Relaxed structures: GaB2As2Sb

Films of GaB2As2Sb with (100) faces were cut to different thicknesses. Each has the bulk's composition, and bare surfaces. Indices refer to the conventional cell of the ordered crystal (Imm2). The in-plane lattice was held at the bulk's, and all atoms relaxed.

The (100) surface of GaB2As2Sb (Imm2), 3.5 Å film, relaxed in r2SCAN:
12
Lattice="5.2579 0 0 0 11.1879 0 0 0 14.768" pbc="T T F"
Sb 3.104 5.594 6.083
As 2.698 2.072 6.435
As 2.698 9.116 6.435
B 3.783 3.673 7.09
B 3.783 7.515 7.09
Ga 3.651 0 7.199
Ga 1.022 5.594 7.568
B 1.155 1.921 7.676
B 1.155 9.267 7.676
As 0.069 3.522 8.331
As 0.069 7.666 8.331
Sb 0.475 0 8.684

The (100) surface of GaB2As2Sb (Imm2), 3.5 Å film, relaxed in PBEsol:
12
Lattice="5.2459 0 0 0 11.3096 0 0 0 14.768" pbc="T T F"
Sb 3.107 5.655 6.139
As 2.701 2.116 6.427
As 2.701 9.193 6.427
B 3.773 3.714 7.115
B 3.773 7.596 7.115
Ga 3.616 0 7.179
Ga 0.993 5.655 7.588
B 1.15 1.941 7.651
B 1.15 9.369 7.651
As 0.078 3.539 8.34
As 0.078 7.771 8.34
Sb 0.484 0 8.628

The (100) surface of GaB2As2Sb (Imm2), 5.3 Å film, relaxed in r2SCAN:
18
Lattice="5.2579 0 0 0 11.1879 0 0 0 16.5325" pbc="T T F"
Sb 2.946 5.594 6.013
As 2.507 2.178 6.357
As 2.507 9.01 6.357
Ga 3.6 0 6.647
B 3.805 3.682 6.878
B 3.805 7.506 6.878
Sb 0.408 0 8.266
B 1.541 2 8.266
As 0.049 3.56 8.266
Ga 1.451 5.594 8.266
As 0.049 7.628 8.266
B 1.541 9.188 8.266
B 3.805 3.682 9.654
B 3.805 7.506 9.654
Ga 3.6 0 9.885
As 2.507 2.178 10.174
As 2.507 9.01 10.174
Sb 2.946 5.594 10.518

The (100) surface of GaB2As2Sb (Imm2), 5.3 Å film, relaxed in PBEsol:
18
Lattice="5.2459 0 0 0 11.3096 0 0 0 16.5325" pbc="T T F"
Sb 2.941 5.655 6.031
As 2.502 2.224 6.367
As 2.502 9.086 6.367
Ga 3.567 0 6.677
B 3.78 3.74 6.921
B 3.78 7.57 6.921
Sb 0.437 0 8.266
B 1.559 2.035 8.266
As 0.057 3.595 8.266
Ga 1.463 5.655 8.266
As 0.057 7.714 8.266
B 1.559 9.275 8.266
B 3.78 3.74 9.611
B 3.78 7.57 9.611
Ga 3.567 0 9.854
As 2.502 2.224 10.164
As 2.502 9.086 10.164
Sb 2.941 5.655 10.501

The (100) surface of GaB2As2Sb (Imm2), 7.1 Å film, relaxed in r2SCAN:
24
Lattice="5.2579 0 0 0 11.1879 0 0 0 18.297" pbc="T T F"
Sb 2.989 5.594 6.032
As 2.482 2.184 6.357
As 2.482 9.004 6.357
Ga 3.546 0 6.643
B 3.781 3.652 6.921
B 3.781 7.536 6.921
Sb 0.359 0 8.135
Ga 1.321 5.594 8.119
B 1.454 1.997 8.218
B 1.454 9.191 8.218
As 0.006 3.538 8.304
As 0.006 7.65 8.304
As 2.635 2.056 9.992
As 2.635 9.132 9.992
B 4.083 3.597 10.078
B 4.083 7.591 10.078
Ga 3.95 0 10.177
Sb 2.988 5.594 10.161
B 1.152 1.942 11.375
B 1.152 9.246 11.375
Ga 0.917 5.594 11.653
As 5.111 3.41 11.939
As 5.111 7.778 11.939
Sb 0.36 0 12.264

The (100) surface of GaB2As2Sb (Imm2), 7.1 Å film, relaxed in PBEsol:
24
Lattice="5.2459 0 0 0 11.3096 0 0 0 18.297" pbc="T T F"
Sb 2.969 5.655 6.101
As 2.483 2.23 6.378
As 2.483 9.08 6.378
Ga 3.509 0 6.678
B 3.765 3.704 6.961
B 3.765 7.605 6.961
Sb 0.397 0 8.094
B 1.451 2.028 8.222
Ga 1.311 5.655 8.189
B 1.451 9.282 8.222
As 0.012 3.57 8.318
As 0.012 7.739 8.318
As 2.635 2.085 9.978
As 2.635 9.225 9.978
Ga 3.934 0 10.107
B 4.074 3.627 10.074
B 4.074 7.682 10.074
Sb 3.02 5.655 10.202
B 1.142 1.95 11.335
B 1.142 9.359 11.335
Ga 0.886 5.655 11.618
As 5.106 3.425 11.917
As 5.106 7.884 11.917
Sb 0.346 0 12.194
